Relaxed structures: HfTa2Nb3C6

One point defect at a time was put into HfTa2Nb3C6: Ta vacancy (site 1 of 2); Ta vacancy (site 2 of 2). The perfect cell has 48 atoms. Its lattice was held, and the atoms relaxed.

HfTa2Nb3C6 (P3m1), relaxed in r2SCAN:
{"group": "P3m1", "cell": {"a": 3.183, "c": 15.579}, "sites": [["C", "1a", 0, 0, 0.0858], ["C", "1a", 0, 0, 0.5782], ["C", "1b", "1/3", "2/3", 0.4154], ["C", "1b", "1/3", "2/3", 0.9194], ["C", "1c", "2/3", "1/3", 0.2477], ["C", "1c", "2/3", "1/3", 0.7535], ["Hf", "1b", "1/3", "2/3", 0.6668], ["Nb", "1a", 0, 0, 0.3324], ["Nb", "1a", 0, 0, 0.8371], ["Nb", "1c", "2/3", "1/3", 0.0006], ["Ta", "1b", "1/3", "2/3", 0.167], ["Ta", "1c", "2/3", "1/3", 0.4959]]}

HfTa2Nb3C6 (P3m1), relaxed in PBEsol:
{"group": "P3m1", "cell": {"a": 3.162, "c": 15.486}, "sites": [["C", "1a", 0, 0, 0.2481], ["C", "1a", 0, 0, 0.7539], ["C", "1b", "1/3", "2/3", 0.0854], ["C", "1b", "1/3", "2/3", 0.5783], ["C", "1c", "2/3", "1/3", 0.415], ["C", "1c", "2/3", "1/3", 0.9193], ["Hf", "1c", "2/3", "1/3", 0.6669], ["Nb", "1a", 0, 0, 0.001], ["Nb", "1b", "1/3", "2/3", 0.3322], ["Nb", "1b", "1/3", "2/3", 0.8369], ["Ta", "1a", 0, 0, 0.4962], ["Ta", "1c", "2/3", "1/3", 0.1669]]}

A neutral Ta vacancy (site 1 of 2) in HfTa2Nb3C6 (P3m1), 48-atom cell, relaxed in r2SCAN:
{"group": "P3m1", "cell": {"a": 6.365, "c": 15.579}, "sites": [["C", "1a", 0, 0, 0.2472], ["C", "1a", 0, 0, 0.7504], ["C", "1b", "1/3", "2/3", 0.0813], ["C", "1b", "1/3", "2/3", 0.5836], ["C", "1c", "2/3", "1/3", 0.4227], ["C", "1c", "2/3", "1/3", 0.9139], ["C", "3d", 0.0014, 0.5007, 0.7517], ["C", "3d", 0.167, 0.3341, 0.9139], ["C", "3d", 0.1731, 0.3461, 0.42], ["C", "3d", 0.3339, 0.167, 0.0812], ["C", "3d", 0.3419, 0.1709, 0.5869], ["C", "3d", 0.5011, 0.0021, 0.2464], ["Hf", "1b", "1/3", "2/3", 0.3312], ["Hf", "3d", 0.3291, 0.1645, 0.3383], ["Nb", "1a", 0, 0, 0.0008], ["Nb", "1c", "2/3", "1/3", 0.1634], ["Nb", "1c", "2/3", "1/3", 0.674], ["Nb", "3d", 0.0026, 0.5013, 0.9988], ["Nb", "3d", 0.1625, 0.3249, 0.6632], ["Nb", "3d", 0.1664, 0.3328, 0.1631], ["Ta", "1b", "1/3", "2/3", 0.8293], ["Ta", "3d", 0.0033, 0.5017, 0.5025], ["Ta", "3d", 0.3303, 0.1652, 0.8335]]}

A neutral Ta vacancy (site 1 of 2) in HfTa2Nb3C6 (P3m1), 48-atom cell, relaxed in PBEsol:
{"group": "P3m1", "cell": {"a": 6.323, "c": 15.486}, "sites": [["C", "1a", 0, 0, 0.247], ["C", "1a", 0, 0, 0.7503], ["C", "1b", "1/3", "2/3", 0.0813], ["C", "1b", "1/3", "2/3", 0.5842], ["C", "1c", "2/3", "1/3", 0.4226], ["C", "1c", "2/3", "1/3", 0.9142], ["C", "3d", 0.0011, 0.5006, 0.7512], ["C", "3d", 0.1671, 0.3342, 0.9143], ["C", "3d", 0.1722, 0.3444, 0.4205], ["C", "3d", 0.3339, 0.1669, 0.0812], ["C", "3d", 0.3397, 0.1698, 0.5864], ["C", "3d", 0.5009, 0.0018, 0.2464], ["Hf", "1b", "1/3", "2/3", 0.3311], ["Hf", "3d", 0.3297, 0.1648, 0.3377], ["Nb", "1a", 0, 0, 0.0003], ["Nb", "1c", "2/3", "1/3", 0.1634], ["Nb", "1c", "2/3", "1/3", 0.673], ["Nb", "3d", 0.0014, 0.5007, 0.9988], ["Nb", "3d", 0.1633, 0.3266, 0.6642], ["Nb", "3d", 0.1663, 0.3325, 0.1631], ["Ta", "1b", "1/3", "2/3", 0.83], ["Ta", "3d", 0.0028, 0.5014, 0.5027], ["Ta", "3d", 0.3313, 0.1657, 0.8332]]}

A neutral Ta vacancy (site 2 of 2) in HfTa2Nb3C6 (P3m1), 48-atom cell, relaxed in r2SCAN:
{"group": "P3m1", "cell": {"a": 6.365, "c": 15.579}, "sites": [["C", "1a", 0, 0, 0.0792], ["C", "1a", 0, 0, 0.586], ["C", "1b", "1/3", "2/3", 0.422], ["C", "1b", "1/3", "2/3", 0.9132], ["C", "1c", "2/3", "1/3", 0.2464], ["C", "1c", "2/3", "1/3", 0.7531], ["C", "3d", 0.0016, 0.5008, 0.08], ["C", "3d", 0.1665, 0.333, 0.2463], ["C", "3d", 0.171, 0.342, 0.7501], ["C", "3d", 0.333, 0.1665, 0.4221], ["C", "3d", 0.3425, 0.1713, 0.9164], ["C", "3d", 0.5007, 0.0013, 0.5853], ["Hf", "1a", 0, 0, 0.3332], ["Hf", "3d", 0, 0.5, 0.3331], ["Nb", "1b", "1/3", "2/3", 0.1599], ["Nb", "1b", "1/3", "2/3", 0.6621], ["Nb", "1c", "2/3", "1/3", 0.0046], ["Nb", "3d", 0.163, 0.3259, 0.9945], ["Nb", "3d", 0.3258, 0.1629, 0.6722], ["Nb", "3d", 0.332, 0.166, 0.1636], ["Ta", "1c", "2/3", "1/3", 0.5069], ["Ta", "3d", 0.1661, 0.3322, 0.5035], ["Ta", "3d", 0.5, 0.0001, 0.833]]}

A neutral Ta vacancy (site 2 of 2) in HfTa2Nb3C6 (P3m1), 48-atom cell, relaxed in PBEsol:
{"group": "P3m1", "cell": {"a": 6.323, "c": 15.486}, "sites": [["C", "1a", 0, 0, 0.0793], ["C", "1a", 0, 0, 0.5863], ["C", "1b", "1/3", "2/3", 0.422], ["C", "1b", "1/3", "2/3", 0.9137], ["C", "1c", "2/3", "1/3", 0.2459], ["C", "1c", "2/3", "1/3", 0.7528], ["C", "3d", 0.0012, 0.5006, 0.0799], ["C", "3d", 0.1666, 0.3332, 0.2459], ["C", "3d", 0.17, 0.34, 0.7506], ["C", "3d", 0.3333, 0.1666, 0.422], ["C", "3d", 0.3405, 0.1703, 0.9161], ["C", "3d", 0.5005, 0.001, 0.5858], ["Hf", "1a", 0, 0, 0.3331], ["Hf", "3d", 0, 0.5, 0.3331], ["Nb", "1b", "1/3", "2/3", 0.1602], ["Nb", "1b", "1/3", "2/3", 0.6631], ["Nb", "1c", "2/3", "1/3", 0.0037], ["Nb", "3d", 0.1635, 0.327, 0.995], ["Nb", "3d", 0.3269, 0.1635, 0.6717], ["Nb", "3d", 0.3323, 0.1662, 0.1633], ["Ta", "1c", "2/3", "1/3", 0.5066], ["Ta", "3d", 0.1662, 0.3325, 0.5036], ["Ta", "3d", 0.5, 0, 0.8331]]}
